Hexagonal TaTiGe from first principles

TaTiGe was built from ZrTiGe (P-62m) by replacing Zr by Ta.

We optimised the atoms and lattice with plane-wave r2SCAN in our DFT code, keeping the symmetry. We then ran the hybrid HSE06 (our DFT code) on the result. For comparison we relaxed it with PBEsol (our DFT code) and the machine-learned potential MACE-MPA-0.

Computing times, on virtual CPUs of a shared AMD EPYC server
Method | k-points | One run
r2SCAN (our DFT code) | 6×6×9 | 95 s on 1 CPU
PBEsol (our DFT code) | 6×6×9 | 54 s on 1 CPU
r2SCAN+rVV10 (VASP) | 6×6×9 | not given
TM (VASP) | 6×6×9 | not given
HSE06 (our DFT code) | 6×6×9 | 80 s on 8 CPUs
HISS (our DFT code) | 6×6×9 | 86 s on 8 CPUs
MACE-MPA-0 | n/a | under 1 s on 1 CPU
PBEsol+DMFT (w2dynamics) | 12×6×6 | not given
One run is the wall time to compute the 9-atom cell from scratch, at fixed geometry with those k-points, plus any analysis of its bands, orbitals and charges, which differs between methods. DMFT's k-points and times are for primitive cells, which can have fewer atoms, and one run covers its bands and all the iterations of its loop.

HSE06 tends to make a metal's bands too wide and its moments too large, so a GGA is often nearer to measurement. The density of states is a broadened average over interpolated bands, and can be 20% or more from the value at the Fermi level itself. A review of the runs doubts the density of states, as the average over energy may be far from the value at the Fermi level itself, and can even change the other way.

data_TaTiGe
_symmetry_space_group_name_H-M 'P-62m'
_symmetry_Int_Tables_number 189
_cell_length_a 6.863
_cell_length_b 6.863
_cell_length_c 3.587
_cell_angle_alpha 90
_cell_angle_beta 90
_cell_angle_gamma 120
loop_
_atom_site_label
_atom_site_fract_x
_atom_site_fract_y
_atom_site_fract_z
Ti1 0 0.2545 0.5
Ge1 0 0 0
Ge2 0.3333 0.6667 0.5
Ta1 0 0.5852 0

Formation energy (eV/atom): r2SCAN gives −0.527, PBEsol gives −0.537, MACE-MPA-0 gives −0.498
Volume per atom (Å³): r2SCAN gives 16.26, PBEsol gives 15.96, MACE-MPA-0 gives 16.10
Bulk modulus (GPa): PBEsol gives 182, MACE-MPA-0 gives 195
Density of states at E_F (states/eV per atom): r2SCAN gives 0.71, HSE06 gives 0.44, PBEsol gives 0.77
Shear modulus (GPa): PBEsol gives 88, MACE-MPA-0 gives 97
Debye temperature from elasticity (K): PBEsol gives 383, MACE-MPA-0 gives 403
Highest phonon at Γ (cm⁻¹): PBEsol gives 352, MACE-MPA-0 gives 313

It has no band gap in r2SCAN, and the states at the Fermi level are mainly Ti d and Ta d. It has none in HSE06 or HISS either. Dynamical mean-field theory (PBEsol+DMFT in w2dynamics; U = 3.7 eV and J = 0.57 eV on Ti d) describes the paramagnet at 600 K. Such results depend on U and J. The paramagnet is a Fermi liquid. It has a mass enhancement of 1.1 and no large unscreened d moment.

At 0 K, r2SCAN finds no imaginary vibration in a supercell of 144 atoms.